Relaxed structures: MgO

In MgO, one Mg atom in 27 was replaced by Sr, Y or Lu. All runs used one cell of 54 atoms, in which the atoms and the lattice relaxed.

MgO (Fm-3m), relaxed in vdW-DF3-opt1 (Quantum ESPRESSO):
{"group": "Fm-3m", "cell": {"a": 4.213}, "sites": [["Mg", "4a", 0, 0, 0], ["O", "4b", 0, 0, 0.5]]}

Sr substituting for Mg in MgO (Fm-3m), 1 in 27, relaxed in r2SCAN (VASP):
{"group": "Fm-3m", "cell": {"a": 12.734}, "sites": [["Mg", "24e", 0, 0, 0.3353], ["Mg", "32f", 0.1663, 0.1663, 0.3337], ["Mg", "48h", 0, 0.1693, 0.1693], ["O", "4b", 0, 0, 0.5], ["O", "24e", 0, 0, 0.1806], ["O", "32f", 0.1666, 0.1666, 0.1666], ["O", "48i", 0, 0.1667, 0.3333], ["Sr", "4a", 0, 0, 0]]}

Sr substituting for Mg in MgO (Fm-3m), 1 in 27, relaxed in PBEsol (VASP):
{"group": "Fm-3m", "cell": {"a": 12.771}, "sites": [["Mg", "24e", 0, 0, 0.3352], ["Mg", "32f", 0.1664, 0.1664, 0.3336], ["Mg", "48h", 0, 0.1692, 0.1692], ["O", "4b", 0, 0, 0.5], ["O", "24e", 0, 0, 0.1801], ["O", "32f", 0.1666, 0.1666, 0.1666], ["O", "48i", 0, 0.1667, 0.3333], ["Sr", "4a", 0, 0, 0]]}

Y substituting for Mg in MgO (Fm-3m), 1 in 27, relaxed in r2SCAN (VASP):
{"group": "Fm-3m", "cell": {"a": 12.763}, "sites": [["Mg", "24e", 0, 0, 0.3348], ["Mg", "32f", 0.1667, 0.1667, 0.3333], ["Mg", "48h", 0, 0.1703, 0.1703], ["O", "4b", 0, 0, 0.5], ["O", "24e", 0, 0, 0.1729], ["O", "32f", 0.1664, 0.1664, 0.1664], ["O", "48i", 0, 0.1665, 0.3335], ["Y", "4a", 0, 0, 0]]}

Y substituting for Mg in MgO (Fm-3m), 1 in 27, relaxed in PBEsol (VASP):
{"group": "Fm-3m", "cell": {"a": 12.799}, "sites": [["Mg", "24e", 0, 0, 0.3348], ["Mg", "32f", 0.1667, 0.1667, 0.3333], ["Mg", "48h", 0, 0.1702, 0.1702], ["O", "4b", 0, 0, 0.5], ["O", "24e", 0, 0, 0.1722], ["O", "32f", 0.1663, 0.1663, 0.1663], ["O", "48i", 0, 0.1665, 0.3335], ["Y", "4a", 0, 0, 0]]}

Y substituting for Mg in MgO (Fm-3m), 1 in 27, relaxed in vdW-DF3-opt1 (Quantum ESPRESSO):
{"group": "Fm-3m", "cell": {"a": 12.812}, "sites": [["Mg", "24e", 0, 0, 0.3348], ["Mg", "32f", 0.1667, 0.1667, 0.3333], ["Mg", "48h", 0, 0.1702, 0.1702], ["O", "4b", 0, 0, 0.5], ["O", "24e", 0, 0, 0.1724], ["O", "32f", 0.1664, 0.1664, 0.1664], ["O", "48i", 0, 0.1665, 0.3335], ["Y", "4a", 0, 0, 0]]}

Lu substituting for Mg in MgO (Fm-3m), 1 in 27, relaxed in r2SCAN (VASP):
{"group": "Fm-3m", "cell": {"a": 12.744}, "sites": [["Lu", "4a", 0, 0, 0], ["Mg", "24e", 0, 0, 0.3346], ["Mg", "32f", 0.1667, 0.1667, 0.3333], ["Mg", "48h", 0, 0.1699, 0.1699], ["O", "4b", 0, 0, 0.5], ["O", "24e", 0, 0, 0.1713], ["O", "32f", 0.1664, 0.1664, 0.1664], ["O", "48i", 0, 0.1665, 0.3335]]}

Lu substituting for Mg in MgO (Fm-3m), 1 in 27, relaxed in PBEsol (VASP):
{"group": "Fm-3m", "cell": {"a": 12.781}, "sites": [["Lu", "4a", 0, 0, 0], ["Mg", "24e", 0, 0, 0.3346], ["Mg", "32f", 0.1667, 0.1667, 0.3333], ["Mg", "48h", 0, 0.1698, 0.1698], ["O", "4b", 0, 0, 0.5], ["O", "24e", 0, 0, 0.1707], ["O", "32f", 0.1664, 0.1664, 0.1664], ["O", "48i", 0, 0.1665, 0.3335]]}
